Relaxed structures: Ag8CuIn5

The amount of Pt in Ag8CuIn5 was varied, by putting it in place of one Ag atom (site 2 of 8) in cells of 42 and 14 atoms. In each cell the atoms and the lattice relaxed.

Ag8CuIn5 (P3m1), relaxed in r2SCAN:
{"group": "P3m1", "cell": {"a": 3.074, "c": 33.573}, "sites": [["Ag", "1a", 0, 0, 0.0859], ["Ag", "1a", 0, 0, 0.4142], ["Ag", "1a", 0, 0, 0.5571], ["Ag", "1a", 0, 0, 0.8095], ["Ag", "1a", 0, 0, 0.9513], ["Ag", "1c", "2/3", "1/3", 0.0186], ["Ag", "1c", "2/3", "1/3", 0.6244], ["Ag", "1c", "2/3", "1/3", 0.7421], ["Cu", "1a", 0, 0, 0.6833], ["In", "1a", 0, 0, 0.248], ["In", "1c", "2/3", "1/3", 0.1591], ["In", "1c", "2/3", "1/3", 0.3401], ["In", "1c", "2/3", "1/3", 0.486], ["In", "1c", "2/3", "1/3", 0.8804]]}

Ag8CuIn5 (P3m1), relaxed in HISS:
{"group": "P3m1", "cell": {"a": 3.073, "c": 34.036}, "sites": [["Ag", "1a", 0, 0, 0.0883], ["Ag", "1a", 0, 0, 0.4124], ["Ag", "1a", 0, 0, 0.5538], ["Ag", "1a", 0, 0, 0.8113], ["Ag", "1a", 0, 0, 0.9521], ["Ag", "1c", "2/3", "1/3", 0.0199], ["Ag", "1c", "2/3", "1/3", 0.6219], ["Ag", "1c", "2/3", "1/3", 0.7431], ["Cu", "1a", 0, 0, 0.6825], ["In", "1a", 0, 0, 0.2496], ["In", "1c", "2/3", "1/3", 0.1614], ["In", "1c", "2/3", "1/3", 0.3386], ["In", "1c", "2/3", "1/3", 0.4835], ["In", "1c", "2/3", "1/3", 0.8816]]}

Pt substituting for Ag (site 2 of 8) in Ag8CuIn5 (P3m1), 4.17% Pt, relaxed in r2SCAN (doubtful: the cells may differ in a second way, such as a distortion that only some of them made, so their differences needn't come from the stated change):
{"group": "P31m", "cell": {"a": 5.267, "c": 34.383}, "sites": [["Ag", "1a", 0, 0, 0.0511], ["Ag", "1a", 0, 0, 0.1908], ["Ag", "1a", 0, 0, 0.4409], ["Ag", "1a", 0, 0, 0.5814], ["Ag", "2b", "1/3", "2/3", 0.0494], ["Ag", "2b", "1/3", "2/3", 0.191], ["Ag", "2b", "1/3", "2/3", 0.4406], ["Ag", "2b", "1/3", "2/3", 0.5826], ["Ag", "2b", "1/3", "2/3", 0.9201], ["Ag", "3c", 0, 0.6669, 0.2575], ["Ag", "3c", 0, 0.6674, 0.3741], ["Ag", "3c", 0, 0.6796, 0.9838], ["Cu", "1a", 0, 0, 0.3157], ["Cu", "2b", "1/3", "2/3", 0.3159], ["In", "1a", 0, 0, 0.7736], ["In", "2b", "1/3", "2/3", 0.7387], ["In", "3c", 0, 0.6648, 0.8499], ["In", "3c", 0, 0.666, 0.5111], ["In", "3c", 0, 0.6662, 0.1205], ["In", "3c", 0, 0.6688, 0.655], ["Pt", "1a", 0, 0, 0.9142]]}

Pt substituting for Ag (site 2 of 8) in Ag8CuIn5 (P3m1), 4.17% Pt, relaxed in PBEsol (doubtful: the cells may differ in a second way, such as a distortion that only some of them made, so their differences needn't come from the stated change):
{"group": "P31m", "cell": {"a": 5.217, "c": 33.781}, "sites": [["Ag", "1a", 0, 0, 0.417], ["Ag", "1a", 0, 0, 0.5578], ["Ag", "1a", 0, 0, 0.8101], ["Ag", "1a", 0, 0, 0.9498], ["Ag", "2b", "1/3", "2/3", 0.0818], ["Ag", "2b", "1/3", "2/3", 0.4161], ["Ag", "2b", "1/3", "2/3", 0.5581], ["Ag", "2b", "1/3", "2/3", 0.8099], ["Ag", "2b", "1/3", "2/3", 0.9511], ["Ag", "3c", 0, 0.3222, 0.0173], ["Ag", "3c", 0, 0.3327, 0.625], ["Ag", "3c", 0, 0.3332, 0.743], ["Cu", "1a", 0, 0, 0.6841], ["Cu", "2b", "1/3", "2/3", 0.684], ["In", "1a", 0, 0, 0.2286], ["In", "2b", "1/3", "2/3", 0.2588], ["In", "3c", 0, 0.3308, 0.3433], ["In", "3c", 0, 0.3337, 0.8803], ["In", "3c", 0, 0.3338, 0.4877], ["In", "3c", 0, 0.3364, 0.1521], ["Pt", "1a", 0, 0, 0.0868]]}

Pt substituting for Ag (site 2 of 8) in Ag8CuIn5 (P3m1), 4.17% Pt, relaxed in HISS (doubtful: the cells may differ in a second way, such as a distortion that only some of them made, so their differences needn't come from the stated change):
{"group": "P31m", "cell": {"a": 5.297, "c": 34.417}, "sites": [["Ag", "1a", 0, 0, 0.4162], ["Ag", "1a", 0, 0, 0.556], ["Ag", "1a", 0, 0, 0.8111], ["Ag", "1a", 0, 0, 0.9503], ["Ag", "2b", "1/3", "2/3", 0.0827], ["Ag", "2b", "1/3", "2/3", 0.4154], ["Ag", "2b", "1/3", "2/3", 0.5565], ["Ag", "2b", "1/3", "2/3", 0.8108], ["Ag", "2b", "1/3", "2/3", 0.9518], ["Ag", "3c", 0, 0.3197, 0.0185], ["Ag", "3c", 0, 0.3323, 0.6237], ["Ag", "3c", 0, 0.3329, 0.7436], ["Cu", "1a", 0, 0, 0.6837], ["Cu", "2b", "1/3", "2/3", 0.6836], ["In", "1a", 0, 0, 0.2284], ["In", "2b", "1/3", "2/3", 0.2593], ["In", "3c", 0, 0.3309, 0.3428], ["In", "3c", 0, 0.3338, 0.8811], ["In", "3c", 0, 0.3339, 0.4863], ["In", "3c", 0, 0.335, 0.1523], ["Pt", "1a", 0, 0, 0.0893]]}

Pt substituting for Ag (site 2 of 8) in Ag8CuIn5 (P3m1), 4.17% Pt, relaxed in HSE06 (doubtful: the cells may differ in a second way, such as a distortion that only some of them made, so their differences needn't come from the stated change):
{"group": "P31m", "cell": {"a": 5.318, "c": 34.352}, "sites": [["Ag", "1a", 0, 0, 0.0497], ["Ag", "1a", 0, 0, 0.1892], ["Ag", "1a", 0, 0, 0.4433], ["Ag", "1a", 0, 0, 0.5837], ["Ag", "2b", "1/3", "2/3", 0.0482], ["Ag", "2b", "1/3", "2/3", 0.1894], ["Ag", "2b", "1/3", "2/3", 0.4429], ["Ag", "2b", "1/3", "2/3", 0.5845], ["Ag", "2b", "1/3", "2/3", 0.9176], ["Ag", "3c", 0, 0.667, 0.2565], ["Ag", "3c", 0, 0.6676, 0.3758], ["Ag", "3c", 0, 0.6807, 0.9817], ["Cu", "1a", 0, 0, 0.3161], ["Cu", "2b", "1/3", "2/3", 0.3162], ["In", "1a", 0, 0, 0.7714], ["In", "2b", "1/3", "2/3", 0.7417], ["In", "3c", 0, 0.6647, 0.8478], ["In", "3c", 0, 0.6663, 0.119], ["In", "3c", 0, 0.6663, 0.5133], ["In", "3c", 0, 0.6691, 0.6574], ["Pt", "1a", 0, 0, 0.9112]]}

Pt substituting for Ag (site 2 of 8) in Ag8CuIn5 (P3m1), 12.5% Pt, relaxed in r2SCAN:
14
Lattice="3.0701 0 0 -1.535 2.6588 0 0 0 33.1352" pbc="T T T"
Ag 1.535 0.886 0.788
Pt 0 0 3.014
In 1.535 0.886 5.144
In 0 0 8.055
In 1.535 0.886 11.102
Ag 0 0 13.597
In 1.535 0.886 16.014
Ag 0 0 18.409
Ag 1.535 0.886 20.676
Cu 0 0 22.652
Ag 1.535 0.886 24.632
Ag 0 0 26.894
In 1.535 0.886 29.288
Ag 0 0 31.681

Pt substituting for Ag (site 2 of 8) in Ag8CuIn5 (P3m1), 12.5% Pt, relaxed in PBEsol:
14
Lattice="3.0305 0 0 -1.5153 2.6245 0 0 0 32.8464" pbc="T T T"
Ag 1.515 0.875 0.768
Pt 0 0 2.981
In 1.515 0.875 5.136
In 0 0 8.034
In 1.515 0.875 11.008
Ag 0 0 13.476
In 1.515 0.875 15.866
Ag 0 0 18.226
Ag 1.515 0.875 20.473
Cu 0 0 22.448
Ag 1.515 0.875 24.426
Ag 0 0 26.669
In 1.515 0.875 29.028
Ag 0 0 31.387

Pt substituting for Ag (site 2 of 8) in Ag8CuIn5 (P3m1), 12.5% Pt, relaxed in HISS:
14
Lattice="3.0846 0 0 -1.5423 2.6713 0 0 0 33.2822" pbc="T T T"
Ag 1.542 0.89 0.833
Pt 0 0 3.058
In 1.542 0.89 5.137
In 0 0 8.084
In 1.542 0.89 11.148
Ag 0 0 13.637
In 1.542 0.89 16.032
Ag 0 0 18.401
Ag 1.542 0.89 20.7
Cu 0 0 22.748
Ag 1.542 0.89 24.793
Ag 0 0 27.095
In 1.542 0.89 29.469
Ag 0 0 31.84

Pt substituting for Ag (site 2 of 8) in Ag8CuIn5 (P3m1), 12.5% Pt, relaxed in HSE06:
14
Lattice="3.0929 0 0 -1.5464 2.6785 0 0 0 33.3043" pbc="T T T"
Ag 1.546 0.893 0.818
Pt 0 0 3.037
In 1.546 0.893 5.134
In 0 0 8.096
In 1.546 0.893 11.162
Ag 0 0 13.657
In 1.546 0.893 16.06
Ag 0 0 18.437
Ag 1.546 0.893 20.729
Cu 0 0 22.767
Ag 1.546 0.893 24.802
Ag 0 0 27.098
In 1.546 0.893 29.478
Ag 0 0 31.855
